Relaxed structures: Ti

The crystal structure of Ti was changed from hcp to P6/mmm, fcc or bcc. The composition was held, and the atoms and the lattice relaxed within each structure's symmetry.

Ti (P63/mmc), relaxed in AM05 (VASP):
{"group": "P6_3/mmc", "cell": {"a": 2.901, "c": 4.595}, "sites": [["Ti", "2c", "1/3", "2/3", 0.25]]}
